Relaxed structures: Cu2ZnSiS4

In Cu2ZnSiS4, one Cu atom in 8 was replaced by Ga or Sb. All runs used one cell of 32 atoms, in which the atoms and the lattice relaxed.

Ga substituting for Cu in Cu2ZnSiS4 (Pmn21), 1 in 8, relaxed in HSE06:
32
Lattice="0.0537 -6.6668 -6.2492 0.0672 6.5654 -6.1434 7.2784 0.0582 6.1236" pbc="T T T"
Cu 1.992 1.078 -9.168
Zn 0.143 -2.434 -9.142
S 2.068 -1.195 -8.546
S 0.113 2.052 -8.222
Cu 5.626 -1.075 -6.317
Cu 1.918 -1.23 -6.223
Si 0.084 -4.399 -6.122
Si 0.069 1.993 -6.065
Zn 3.732 2.342 -6.144
S 1.853 0.992 -5.438
S 5.698 1.137 -5.438
S 1.865 -5.289 -5.319
S 3.834 -2.182 -5.336
Si 3.828 -2.262 -3.194
Zn 0.048 -2.397 -3.114
Cu 1.937 1.075 -3.113
Cu 5.562 1.111 -3.129
Si 3.707 4.397 -3.102
S 2.074 -1.222 -2.567
S 3.799 -4.244 -2.384
S 5.481 -1.144 -2.407
S 3.73 2.378 -2.362
S 5.463 5.436 -2.389
S 0.089 2.079 -2.018
Ga 0.811 -0.628 -0.445
Cu 5.375 -1.194 -0.085
Zn 3.785 2.35 -0.004
S 7.291 -2.319 0.645
S 5.599 0.995 0.719
S 3.495 -2.092 0.915
S 7.238 3.971 0.912
Cu 5.515 1.119 3.05

Ga substituting for Cu in Cu2ZnSiS4 (Pmn21), 1 in 8, relaxed in PBEsol:
32
Lattice="0.0616 -6.4962 -6.1648 0.059 6.407 -6.0709 7.2145 0.0431 6.0456" pbc="T T T"
Cu 1.979 1.069 -9.063
Zn 0.152 -2.319 -9.017
S 2.05 -1.121 -8.399
S 0.114 1.983 -8.162
Cu 5.592 -1.09 -6.213
Si 0.086 -4.3 -6.052
Cu 1.891 -1.194 -6.14
Zn 3.703 2.273 -6.072
Si 0.066 1.959 -5.994
S 3.785 -2.115 -5.309
S 1.85 0.953 -5.338
S 5.616 1.063 -5.349
S 1.869 -5.211 -5.23
Si 3.817 -2.221 -3.156
Zn 0.059 -2.316 -3.076
Cu 1.903 1.036 -3.068
Cu 5.511 1.086 -3.097
Si 3.675 4.285 -3.072
S 2.058 -1.183 -2.49
S 3.784 -4.216 -2.348
S 5.455 -1.08 -2.336
S 3.694 2.247 -2.342
S 5.436 5.318 -2.325
S 0.09 2.022 -2.052
Ga 0.733 -0.559 -0.51
Cu 5.335 -1.179 -0.073
Zn 3.737 2.255 -0.017
S 7.232 -2.221 0.636
S 5.531 0.948 0.744
S 3.459 -2.014 0.867
S 7.175 3.948 0.894
Cu 5.486 1.077 3.012

Ga substituting for Cu in Cu2ZnSiS4 (Pmn21), 1 in 8, relaxed in r2SCAN:
32
Lattice="0.0545 -6.5795 -6.2096 0.0512 6.4875 -6.1131 7.2504 0.0441 6.0977" pbc="T T T"
Zn 0.135 -2.372 -9.081
Cu 1.968 1.072 -9.131
S 2.046 -1.154 -8.478
S 0.101 2.021 -8.196
Cu 5.624 -1.062 -6.273
Cu 1.913 -1.212 -6.192
Si 0.076 -4.343 -6.091
Zn 3.701 2.3 -6.115
Si 0.06 1.972 -6.033
S 1.842 0.966 -5.388
S 5.639 1.108 -5.382
S 1.855 -5.256 -5.279
S 3.816 -2.145 -5.322
Si 3.814 -2.238 -3.173
Zn 0.047 -2.352 -3.097
Cu 1.911 1.051 -3.094
Cu 5.526 1.098 -3.106
Si 3.679 4.336 -3.089
S 2.058 -1.2 -2.518
S 3.783 -4.231 -2.367
S 5.462 -1.112 -2.365
S 5.433 5.374 -2.357
S 3.699 2.309 -2.347
S 0.079 2.053 -2.036
Ga 0.771 -0.614 -0.462
Cu 5.368 -1.184 -0.077
Zn 3.753 2.3 -0.005
S 7.272 -2.271 0.65
S 5.558 0.968 0.741
S 3.497 -2.063 0.896
S 7.212 3.942 0.921
Cu 5.494 1.09 3.037

Ga substituting for Cu in Cu2ZnSiS4 (Pmn21), 1 in 8, relaxed in HISS:
32
Lattice="0.0419 -6.682 -6.2293 0.1195 6.5688 -6.111 7.1996 0.0997 6.0728" pbc="T T T"
Zn 0.137 -2.475 -9.104
Cu 2.012 1.081 -9.113
S 2.041 -1.2 -8.541
S 0.135 2.061 -8.183
Cu 5.633 -1.05 -6.318
Cu 1.883 -1.226 -6.208
Si 0.095 -4.408 -6.102
Zn 3.735 2.348 -6.14
S 5.7 1.16 -5.452
S 1.873 1 -5.432
S 1.886 -5.196 -5.279
S 3.813 -2.151 -5.341
Si 3.773 -2.24 -3.215
Zn 0.037 -2.401 -3.108
Cu 1.948 1.08 -3.108
Cu 5.535 1.119 -3.148
Si 3.694 4.431 -3.094
S 2.034 -1.217 -2.586
S 3.758 -4.208 -2.391
S 5.419 -1.131 -2.434
S 3.722 2.424 -2.37
S 5.444 5.469 -2.404
S 0.111 2.07 -1.998
Ga 1.031 -0.723 -0.26
Cu 5.29 -1.154 -0.122
Si 7.285 2.071 0.03
Zn 3.779 2.411 -0.024
S 7.189 -2.295 0.61
S 5.548 1.018 0.68
S 3.428 -2.083 0.887
S 7.136 3.96 0.902
Cu 5.459 1.148 3.011

Sb substituting for Cu in Cu2ZnSiS4 (Pmn21), 1 in 8, relaxed in HSE06:
32
Lattice="0.0041 -6.6836 -6.2401 -0.073 6.6828 -6.2402 7.3921 -0.0444 6.2816" pbc="T T T"
Cu 1.806 1.086 -9.22
S 1.924 -1.185 -8.566
Cu 1.889 -1.25 -6.222
Zn 3.6 2.28 -6.154
S 1.692 1.016 -5.486
S 5.562 1.155 -5.372
S 1.73 -5.184 -5.284
S 3.828 -2.139 -5.28
S 3.735 4.304 -5.079
Si 3.731 -2.268 -3.163
Cu 1.818 1.189 -3.15
Cu 5.469 1.089 -3.046
Si 3.653 4.363 -3
Zn 7.351 -2.428 -2.886
S 1.882 -1.183 -2.793
S 5.367 5.491 -2.352
S 3.7 -4.251 -2.315
S 5.374 -1.168 -2.308
S 3.636 2.354 -2.237
S 7.323 2.091 -2.014
Sb 1.406 -0.813 -0.296
Cu 6.19 5.957 -0.287
Cu 5.435 -1.21 0.014
Si 7.324 -4.427 0.125
Zn 3.791 2.407 0.105
Si 7.316 2.006 0.15
S 7.32 -2.393 0.745
S 5.557 0.972 0.821
S 7.185 3.922 1.011
Zn 7.235 -2.491 3.111
Cu 5.49 1.077 3.161
S 7.35 2.097 4.216

Sb substituting for Cu in Cu2ZnSiS4 (Pmn21), 1 in 8, relaxed in PBEsol:
32
Lattice="0.0058 -6.5242 -6.2019 -0.0606 6.4835 -6.1593 7.2847 -0.0177 6.2137" pbc="T T T"
Cu 1.806 1.041 -9.075
S 1.881 -1.142 -8.424
Cu 1.863 -1.232 -6.144
Zn 3.577 2.222 -6.083
S 1.704 0.964 -5.396
S 3.822 -2.053 -5.316
S 5.467 1.055 -5.288
S 1.743 -5.017 -5.135
S 3.609 4.26 -5.046
Si 3.689 -2.238 -3.187
Cu 1.788 1.082 -3.091
Cu 5.387 1.062 -3.028
Zn 7.241 -2.323 -2.877
S 1.801 -1.209 -2.892
Si 3.604 4.248 -2.941
S 3.681 -4.218 -2.294
S 5.292 -1.105 -2.265
S 5.337 5.362 -2.26
S 3.579 2.206 -2.214
S 7.214 1.993 -2.019
Sb 1.465 -0.686 -0.414
Cu 6.147 5.725 -0.204
Cu 5.337 -1.168 -0.001
Si 7.229 -4.354 0.09
Zn 3.727 2.331 0.097
Si 7.215 1.981 0.156
S 7.19 -2.285 0.674
S 5.463 0.938 0.859
S 7.136 3.933 0.994
Zn 7.07 -2.455 3.002
Cu 5.435 1.047 3.135
S 7.258 2.04 4.119

Sb substituting for Cu in Cu2ZnSiS4 (Pmn21), 1 in 8, relaxed in r2SCAN:
32
Lattice="0.0125 -6.6114 -6.2178 -0.0677 6.596 -6.2022 7.342 -0.0385 6.2433" pbc="T T T"
Cu 1.804 1.075 -9.162
S 1.911 -1.155 -8.513
Cu 1.879 -1.229 -6.204
Zn 3.594 2.227 -6.127
S 1.695 0.99 -5.442
S 3.812 -2.103 -5.298
S 5.53 1.098 -5.337
S 1.737 -5.092 -5.21
S 3.727 4.247 -5.061
Si 3.713 -2.253 -3.176
Cu 1.803 1.135 -3.124
Cu 5.43 1.071 -3.047
Si 3.634 4.309 -2.979
Zn 7.305 -2.381 -2.882
S 1.853 -1.187 -2.817
S 3.694 -4.242 -2.31
S 5.342 -1.137 -2.291
S 5.353 5.435 -2.304
S 3.609 2.282 -2.23
S 7.27 2.047 -2.024
Sb 1.439 -0.766 -0.321
Cu 6.195 5.844 -0.253
Cu 5.399 -1.185 -0.003
Si 7.28 -4.378 0.108
Si 7.264 1.984 0.147
Zn 3.757 2.37 0.095
S 7.267 -2.33 0.709
S 5.505 0.949 0.839
S 7.147 3.909 1.007
Zn 7.168 -2.466 3.061
Cu 5.461 1.054 3.147
S 7.306 2.071 4.166

Sb substituting for Cu in Cu2ZnSiS4 (Pmn21), 1 in 8, relaxed in HISS:
32
Lattice="0.0031 -6.6808 -6.2159 -0.076 6.6808 -6.2168 7.3508 -0.0461 6.2602" pbc="T T T"
Cu 1.788 1.082 -9.193
S 1.911 -1.192 -8.549
Cu 6.135 -0.731 -6.497
Cu 1.88 -1.239 -6.205
Zn 3.572 2.272 -6.133
S 1.679 1.019 -5.473
S 5.528 1.163 -5.359
S 1.716 -5.177 -5.28
S 3.799 -2.152 -5.247
S 3.731 4.274 -5.052
Si 3.706 -2.265 -3.142
Cu 1.809 1.192 -3.143
Cu 5.434 1.077 -3.035
Si 3.632 4.358 -2.989
Zn 7.307 -2.431 -2.876
S 1.874 -1.183 -2.758
S 3.674 -4.235 -2.299
S 5.347 -1.177 -2.304
S 5.336 5.478 -2.349
S 3.614 2.366 -2.219
S 7.277 2.103 -2.002
Sb 1.393 -0.814 -0.273
Cu 5.399 -1.201 0.017
Si 7.279 -4.413 0.128
Si 7.272 2.001 0.147
Zn 3.767 2.408 0.106
S 7.281 -2.397 0.753
S 5.52 0.978 0.811
S 7.153 3.898 1.018
Zn 7.207 -2.486 3.102
Cu 5.455 1.071 3.149
S 7.306 2.109 4.21
